Relaxed structures: SnSi4CGe4

Films of SnSi4CGe4 with (100) faces were cut to different thicknesses. Each has the bulk's composition, and bare surfaces. Indices refer to the conventional cell of the ordered crystal (Imm2). The in-plane lattice was held at the bulk's, and all atoms relaxed.

The (100) surface of SnSi4CGe4 (Imm2), 3.8 Å film, relaxed in PBE:
20
Lattice="27.6317 0 0 0 3.9005 0 0 0 14.9146" pbc="T T F"
Ge 8.363 0 5.758
Ge 15.115 0 5.855
Si 6.818 1.95 5.93
Ge 11.734 1.95 6.182
Si 14.039 1.95 6.638
Ge 21.96 0 6.719
Si 10.552 0 6.784
Sn 17.573 0 6.816
C 18.56 1.95 6.774
Si 20.354 1.95 6.957
Si 6.538 0 7.957
C 4.744 0 8.14
Sn 3.757 1.95 8.099
Si 24.367 1.95 8.13
Ge 8.144 1.95 8.195
Si 0.223 0 8.277
Ge 25.55 0 8.733
Si 20.634 0 8.985
Ge 1.299 1.95 9.06
Ge 22.178 1.95 9.157

The (100) surface of SnSi4CGe4 (Imm2), 5.7 Å film, relaxed in PBE:
30
Lattice="27.6317 0 0 0 3.9005 0 0 0 16.8293" pbc="T T F"
Ge 15.477 0 5.871
Ge 20.197 0 6.054
Si 8.338 1.95 6.052
Sn 3.468 1.95 6.607
Ge 9.581 0 6.715
Si 14.388 1.95 6.803
Ge 25.905 0 6.9
Si 19.042 1.95 7.022
Si 24.542 1.95 7.148
C 4.365 0 7.701
Si 0.148 0 8.415
Si 6.117 0 8.415
Si 11.271 0 8.415
Sn 16.504 0 8.415
Si 20.975 0 8.415
Ge 1.464 1.95 8.415
Ge 7.543 1.95 8.415
Ge 12.611 1.95 8.415
C 17.834 1.95 8.415
Ge 22.495 1.95 8.415
C 4.365 0 9.128
Si 24.542 1.95 9.681
Si 19.042 1.95 9.807
Ge 25.905 0 9.929
Si 14.388 1.95 10.026
Ge 9.581 0 10.114
Sn 3.468 1.95 10.222
Ge 20.197 0 10.775
Si 8.338 1.95 10.777
Ge 15.477 0 10.958
